Relaxed structures: In2Te5

The amount of Sn in In2Te5 was varied, by putting it in place of one Te atom (site 1 of 5) in cells of 28 and 14 atoms. In each cell the atoms and the lattice relaxed.

In2Te5 (Cc), relaxed in rVV10:
{"group": "Cc", "cell": {"a": 4.423, "b": 16.759, "c": 13.611, "beta": 90.49}, "sites": [["In", "4a", 0.0011, 0.0029, 0.9901], ["In", "4a", 0.0063, 0.386, 0.1665], ["Te", "4a", 0.0061, 0.0076, 0.7075], ["Te", "4a", 0.0126, 0.3057, 0.5879], ["Te", "4a", 0.4848, 0.3367, 0.4315], ["Te", "4a", 0.4937, 0.2704, 0.7411], ["Te", "4a", 0.4992, 0.1041, 0.45]]}

Sn substituting for Te (site 1 of 5) in In2Te5 (Cc), 5% Sn, relaxed in r2SCAN+D3(BJ):
28
Lattice="2.1792 8.2334 -0.2309 8.7091 0.0025 0.0838 -4.3464 0.4024 -13.7983" pbc="T T T"
In -0.004 0.43 -13.603
Te -2.293 3.504 -12.77
Te 2.212 3.604 -12.544
In -0.084 6.746 -11.653
In 4.438 6.862 -11.616
Te 2.151 8.427 -10.99
Te 4.383 0.362 -10.811
Te 4.386 4.244 -10.653
Te 0.058 4.198 -10.628
In 6.547 8.416 -8.148
Te 2.283 5.704 -7.9
Te 6.554 5.684 -7.85
Te 6.574 1.849 -7.365
Te 2.183 1.866 -7.361
In 2.202 8.323 -7.162
Te -0.053 5.225 -5.792
Te 4.316 5.264 -5.757
In 6.205 1.97 -4.471
In 2.434 1.958 -4.435
Te -0.038 0.456 -4.053
Te 2.141 4.687 -3.798
Te 6.601 4.659 -3.729
Sn 4.335 0.255 -3.245
In 2.206 8.104 -1.368
Te 4.397 2.446 -1.086
Te 8.782 2.642 -0.897
Te 4.414 6.449 -0.724
Te 8.678 6.483 -0.674

Sn substituting for Te (site 1 of 5) in In2Te5 (Cc), 5% Sn, relaxed in rVV10:
28
Lattice="2.2153 8.2662 -0.2477 8.8832 -0.006 0.0635 -4.4012 0.4267 -13.8345" pbc="T T T"
In 0.012 0.44 -13.675
Te -2.278 3.553 -12.728
Te 2.321 3.592 -12.615
In -0.053 6.769 -11.691
In 4.54 6.917 -11.658
Te 2.208 8.514 -11.012
Te 4.516 0.415 -10.937
Te 0.036 4.177 -10.613
Te 4.499 4.267 -10.616
In 6.694 8.506 -8.243
Te 2.298 5.681 -7.96
Te 6.673 5.712 -7.902
Te 2.241 1.951 -7.454
Te 6.727 1.946 -7.447
In 2.254 8.395 -7.305
Te -0.005 5.257 -5.783
Te 4.45 5.317 -5.771
In 2.522 1.939 -4.46
In 6.343 1.952 -4.477
Te -0.014 0.439 -4.096
Te 2.185 4.722 -3.753
Te 6.72 4.724 -3.7
Sn 4.442 0.155 -3.255
In 2.231 8.115 -1.373
Te 4.471 2.501 -1.127
Te 8.913 2.676 -0.929
Te 4.495 6.407 -0.789
Te 8.818 6.446 -0.737

Sn substituting for Te (site 1 of 5) in In2Te5 (Cc), 10% Sn, relaxed in r2SCAN+D3(BJ):
14
Lattice="-4.3343 -0.0615 -0.0088 -2.0506 8.2276 -0.4054 0.1011 0.6526 -13.3159" pbc="T T T"
Te -1.99 3.666 -12.503
In -4.148 6.853 -11.445
Te -2.005 8.62 -10.869
Te -4.224 4.238 -10.538
Te -2.162 6.281 -7.733
Te -2.133 2.286 -7.48
In -4.273 0.682 -6.579
Te -4.459 5.486 -5.7
In -1.963 1.938 -4.464
Sn -5.969 8.148 -4.025
Te -2.144 4.674 -3.753
Te -4.277 2.231 -1.362
Te -4.23 6.329 -0.994
In -2.093 8.105 -0.424

Sn substituting for Te (site 1 of 5) in In2Te5 (Cc), 10% Sn, relaxed in rVV10:
14
Lattice="-4.4261 -0.0839 -0.0032 -2.0514 8.2621 -0.4067 0.1237 0.6603 -13.3696" pbc="T T T"
Te -2.075 3.701 -12.522
In -4.239 6.911 -11.446
Te -2.053 8.73 -10.88
Te -4.294 4.246 -10.49
Te -2.198 6.203 -7.845
Te -2.137 2.279 -7.566
In -4.309 0.623 -6.618
Te -4.421 5.472 -5.759
In -1.907 1.934 -4.441
Sn -5.872 8.026 -4.054
Te -2.185 4.756 -3.726
Te -4.383 2.309 -1.377
Te -4.336 6.342 -1.017
In -2.167 8.173 -0.439
